Relaxed structures: PtPdSi

Biaxial strain was applied to PtPdSi in the (001) plane. Positive strain is tensile. The atoms and the rest of the lattice relaxed, so that the only stress is the imposed one.

PtPdSi (F-43m), -1.5% biaxial strain in the (001) plane, relaxed in PBEsol (Quantum ESPRESSO):
{"group": "I-4m2", "cell": {"a": 3.945, "c": 5.835}, "sites": [["Pd", "2c", 0, 0.5, 0.25], ["Pt", "2d", 0, 0.5, 0.75], ["Si", "2a", 0, 0, 0]]}

PtPdSi (F-43m), +1.5% biaxial strain in the (001) plane, relaxed in PBEsol (Quantum ESPRESSO):
{"group": "I-4m2", "cell": {"a": 4.065, "c": 5.554}, "sites": [["Pd", "2c", 0, 0.5, 0.25], ["Pt", "2d", 0, 0.5, 0.75], ["Si", "2a", 0, 0, 0]]}

PtPdSi (F-43m), +3% biaxial strain in the (001) plane, relaxed in PBEsol (Quantum ESPRESSO):
{"group": "I-4m2", "cell": {"a": 4.125, "c": 5.498}, "sites": [["Pd", "2c", 0, 0.5, 0.25], ["Pt", "2d", 0, 0.5, 0.75], ["Si", "2a", 0, 0, 0]]}

PtPdSi (F-43m), +3% biaxial strain in the (001) plane, other dimensions held, relaxed in PBEsol (Quantum ESPRESSO):
{"group": "I-4m2", "cell": {"a": 4.125, "c": 5.664}, "sites": [["Pd", "2c", 0, 0.5, 0.25], ["Pt", "2d", 0, 0.5, 0.75], ["Si", "2a", 0, 0, 0]]}
